Relaxed structures: CdSe

Biaxial strain was applied to CdSe in the (001) plane. Positive strain is tensile. The atoms and the rest of the lattice relaxed, so that the only stress is the imposed one.

CdSe (Fm-3m), relaxed in optB86b-vdW (VASP):
{"group": "Fm-3m", "cell": {"a": 5.692}, "sites": [["Cd", "4a", 0, 0, 0], ["Se", "4b", 0, 0, 0.5]]}

CdSe (Fm-3m), relaxed in HSE12 (our DFT code):
{"group": "Fm-3m", "cell": {"a": 5.678}, "sites": [["Cd", "4a", 0, 0, 0], ["Se", "4b", 0, 0, 0.5]]}

CdSe (Fm-3m), -1% biaxial strain in the (001) plane, relaxed in r2SCAN (our DFT code):
{"group": "I4/mmm", "cell": {"a": 3.98, "c": 5.731}, "sites": [["Cd", "2a", 0, 0, 0], ["Se", "2b", 0, 0, 0.5]]}

CdSe (Fm-3m), -1% biaxial strain in the (001) plane, relaxed in optB86b-vdW (VASP):
{"group": "I4/mmm", "cell": {"a": 3.984, "c": 5.734}, "sites": [["Cd", "2a", 0, 0, 0], ["Se", "2b", 0, 0, 0.5]]}

CdSe (Fm-3m), -1% biaxial strain in the (001) plane, relaxed in MS-B86bl (VASP):
{"group": "I4/mmm", "cell": {"a": 4.001, "c": 5.762}, "sites": [["Cd", "2a", 0, 0, 0], ["Se", "2b", 0, 0, 0.5]]}

CdSe (Fm-3m), -1% biaxial strain in the (001) plane, relaxed in r2SCAN+D3(BJ) (VASP):
{"group": "I4/mmm", "cell": {"a": 3.959, "c": 5.698}, "sites": [["Cd", "2a", 0, 0, 0], ["Se", "2b", 0, 0, 0.5]]}

CdSe (Fm-3m), -1% biaxial strain in the (001) plane, relaxed in HSE06 (our DFT code):
{"group": "I4/mmm", "cell": {"a": 3.981, "c": 5.73}, "sites": [["Cd", "2a", 0, 0, 0], ["Se", "2b", 0, 0, 0.5]]}

CdSe (Fm-3m), -1% biaxial strain in the (001) plane, relaxed in HSE12 (our DFT code):
{"group": "I4/mmm", "cell": {"a": 3.975, "c": 5.722}, "sites": [["Cd", "2a", 0, 0, 0], ["Se", "2b", 0, 0, 0.5]]}

CdSe (Fm-3m), +1% biaxial strain in the (001) plane, relaxed in r2SCAN (our DFT code):
{"group": "I4/mmm", "cell": {"a": 4.06, "c": 5.643}, "sites": [["Cd", "2a", 0, 0, 0], ["Se", "2b", 0, 0, 0.5]]}

CdSe (Fm-3m), +1% biaxial strain in the (001) plane, relaxed in optB86b-vdW (VASP):
{"group": "I4/mmm", "cell": {"a": 4.065, "c": 5.654}, "sites": [["Cd", "2a", 0, 0, 0], ["Se", "2b", 0, 0, 0.5]]}

CdSe (Fm-3m), +1% biaxial strain in the (001) plane, relaxed in MS-B86bl (VASP):
{"group": "I4/mmm", "cell": {"a": 4.081, "c": 5.671}, "sites": [["Cd", "2a", 0, 0, 0], ["Se", "2b", 0, 0, 0.5]]}

CdSe (Fm-3m), +1% biaxial strain in the (001) plane, relaxed in r2SCAN+D3(BJ) (VASP):
{"group": "I4/mmm", "cell": {"a": 4.039, "c": 5.616}, "sites": [["Cd", "2a", 0, 0, 0], ["Se", "2b", 0, 0, 0.5]]}

CdSe (Fm-3m), +1% biaxial strain in the (001) plane, relaxed in HSE06 (our DFT code):
{"group": "I4/mmm", "cell": {"a": 4.061, "c": 5.645}, "sites": [["Cd", "2a", 0, 0, 0], ["Se", "2b", 0, 0, 0.5]]}

CdSe (Fm-3m), +1% biaxial strain in the (001) plane, relaxed in HSE12 (our DFT code):
{"group": "I4/mmm", "cell": {"a": 4.055, "c": 5.636}, "sites": [["Cd", "2a", 0, 0, 0], ["Se", "2b", 0, 0, 0.5]]}

CdSe (Fm-3m), +2% biaxial strain in the (001) plane, relaxed in r2SCAN (our DFT code):
{"group": "I4/mmm", "cell": {"a": 4.101, "c": 5.604}, "sites": [["Cd", "2a", 0, 0, 0], ["Se", "2b", 0, 0, 0.5]]}

CdSe (Fm-3m), +2% biaxial strain in the (001) plane, relaxed in optB86b-vdW (VASP):
{"group": "I4/mmm", "cell": {"a": 4.105, "c": 5.62}, "sites": [["Cd", "2a", 0, 0, 0], ["Se", "2b", 0, 0, 0.5]]}

CdSe (Fm-3m), +2% biaxial strain in the (001) plane, relaxed in MS-B86bl (VASP):
{"group": "I4/mmm", "cell": {"a": 4.122, "c": 5.631}, "sites": [["Cd", "2a", 0, 0, 0], ["Se", "2b", 0, 0, 0.5]]}

CdSe (Fm-3m), +2% biaxial strain in the (001) plane, relaxed in r2SCAN+D3(BJ) (VASP):
{"group": "I4/mmm", "cell": {"a": 4.079, "c": 5.579}, "sites": [["Cd", "2a", 0, 0, 0], ["Se", "2b", 0, 0, 0.5]]}

CdSe (Fm-3m), +2% biaxial strain in the (001) plane, relaxed in HSE06 (our DFT code):
{"group": "I4/mmm", "cell": {"a": 4.101, "c": 5.605}, "sites": [["Cd", "2a", 0, 0, 0], ["Se", "2b", 0, 0, 0.5]]}

CdSe (Fm-3m), +2% biaxial strain in the (001) plane, relaxed in HSE12 (our DFT code):
{"group": "I4/mmm", "cell": {"a": 4.095, "c": 5.595}, "sites": [["Cd", "2a", 0, 0, 0], ["Se", "2b", 0, 0, 0.5]]}

CdSe (Fm-3m), +2% biaxial strain in the (001) plane, other dimensions held, relaxed in r2SCAN (our DFT code):
{"group": "I4/mmm", "cell": {"a": 4.101, "c": 5.686}, "sites": [["Cd", "2a", 0, 0, 0], ["Se", "2b", 0, 0, 0.5]]}

CdSe (Fm-3m), +2% biaxial strain in the (001) plane, other dimensions held, relaxed in optB86b-vdW (VASP):
{"group": "I4/mmm", "cell": {"a": 4.105, "c": 5.692}, "sites": [["Cd", "2a", 0, 0, 0], ["Se", "2b", 0, 0, 0.5]]}

CdSe (Fm-3m), +2% biaxial strain in the (001) plane, other dimensions held, relaxed in MS-B86bl (VASP):
{"group": "I4/mmm", "cell": {"a": 4.122, "c": 5.715}, "sites": [["Cd", "2a", 0, 0, 0], ["Se", "2b", 0, 0, 0.5]]}

CdSe (Fm-3m), +2% biaxial strain in the (001) plane, other dimensions held, relaxed in r2SCAN+D3(BJ) (VASP):
{"group": "I4/mmm", "cell": {"a": 4.079, "c": 5.656}, "sites": [["Cd", "2a", 0, 0, 0], ["Se", "2b", 0, 0, 0.5]]}

CdSe (Fm-3m), +2% biaxial strain in the (001) plane, other dimensions held, relaxed in HSE06 (our DFT code):
{"group": "I4/mmm", "cell": {"a": 4.101, "c": 5.687}, "sites": [["Cd", "2a", 0, 0, 0], ["Se", "2b", 0, 0, 0.5]]}

CdSe (Fm-3m), +2% biaxial strain in the (001) plane, other dimensions held, relaxed in HSE12 (our DFT code):
{"group": "I4/mmm", "cell": {"a": 4.095, "c": 5.678}, "sites": [["Cd", "2a", 0, 0, 0], ["Se", "2b", 0, 0, 0.5]]}
